Relaxed structures: Ru6Ga5Al

The amount of Cu in Ru6Ga5Al was varied, by putting it in place of one Ru atom (next to 8 Ga) in cells of 24 and 12 atoms. In each cell the atoms and the lattice relaxed.

Cu substituting for Ru (next to 8 Ga) in Ru6Ga5Al (Pmmm), 8.33% Cu, relaxed in PBE:
{"group": "Cmm2", "cell": {"a": 6.061, "b": 18.048, "c": 6.055}, "sites": [["Al", "4c", 0.25, 0.25, 0.9948], ["Cu", "2b", 0, 0.5, 0.7533], ["Ga", "4c", 0.25, 0.25, 0.5057], ["Ga", "8f", 0.2448, 0.0855, 0.0047], ["Ga", "8f", 0.2457, 0.0835, 0.4951], ["Ru", "2a", 0, 0, 0.2481], ["Ru", "2a", 0, 0, 0.7514], ["Ru", "2b", 0, 0.5, 0.246], ["Ru", "4e", 0, 0.1664, 0.7486], ["Ru", "4e", 0, 0.1701, 0.2513], ["Ru", "4e", 0, 0.3333, 0.2511], ["Ru", "4e", 0, 0.3389, 0.7495]]}

Cu substituting for Ru (next to 8 Ga) in Ru6Ga5Al (Pmmm), 16.7% Cu, relaxed in PBE:
12
Lattice="3.0654 0 0 0 6.0506 0 0 0 8.961" pbc="T T T"
Ga 0 3.106 0
Al 0 5.978 0
Ru 1.533 1.518 1.415
Ru 1.533 4.53 1.634
Ga 0 0.079 2.914
Ga 0 2.944 2.949
Ru 1.533 1.496 4.48
Cu 1.533 4.556 4.48
Ga 0 0.079 6.047
Ga 0 2.944 6.012
Ru 1.533 4.53 7.327
Ru 1.533 1.518 7.546
